Relaxed structures: Co2Pd

The amount of Ni in Co2Pd was varied, by putting it in place of one Pd atom in cells of 27 and 15 atoms. In each cell the atoms and the lattice relaxed.

Ni substituting for Pd in Co2Pd (I4/mmm), 11.1% Ni, spin-polarized, relaxed in PBE (VASP):
{"group": "I4/mmm", "cell": {"a": 7.888, "c": 10.686}, "sites": [["Co", "4e", 0, 0, 0.3231], ["Co", "16m", 0.1644, 0.1644, 0.1771], ["Co", "16n", 0, 0.3337, 0.3221], ["Ni", "2a", 0, 0, 0], ["Pd", "8h", 0.167, 0.167, 0.5], ["Pd", "8i", 0, 0.3278, 0]]}

Ni substituting for Pd in Co2Pd (I4/mmm), 20% Ni, spin-polarized, relaxed in PBE (VASP):
{"group": "I4/m", "cell": {"a": 5.837, "c": 10.723}, "sites": [["Co", "4e", 0, 0, 0.3241], ["Co", "16i", 0.0976, 0.7044, 0.1769], ["Ni", "2a", 0, 0, 0], ["Pd", "8h", 0.1105, 0.6973, 0.5]]}
